Computed properties of Cs2Al2S3O (R-3m)

Cs2Al2S3O was derived from CsAlO2 (Fd-3m) by replacing 75% of the O by S in an ordered pattern.

The geometry is from PBE (VASP, 520 eV cutoff) under symmetry constraints.

Computing times, on virtual CPUs of a shared server
Method | k-points | One run
PBE (VASP) | 6×6×6 | 2.3 min on 1 CPU
One run is the wall time to compute the 8-atom cell from scratch, at fixed geometry with those k-points, plus any analysis of its bands, orbitals and charges, which differs between methods.

A machine-learned potential finds that this structure, once disturbed, distorts and gains at least 72 meV per atom. The formation energy's elemental references include the S8 molecule.

Trigonal, R-3m (No. 166, hexagonal axes), with a = 7.216 Å, c = 15.246 Å
S 9e (0, 1/2, 0)
O 3b (0, 0, 1/2)
Al 6c (0, 0, 0.3881)
Cs 6c (0, 0, 0.1305)

At 0 K, PBE finds it unstable, with imaginary vibration at the zone centre (down to 116i cm⁻¹).

Property | PBE
Band gap (eV) | 2.32
Formation energy (eV/atom) | −1.497
Volume per atom (Å³) | 28.65
Bulk modulus (GPa) | 44
Harmonic-mean electron mass (m_e) | 0.320
Long-wavelength refractive index | 1.92
Shear modulus (GPa) | 19
Debye temperature from elasticity (K) | 268

In PBE the gap is nearly direct; the valence edge is mainly S p; the conduction edge is mainly Al s and S s.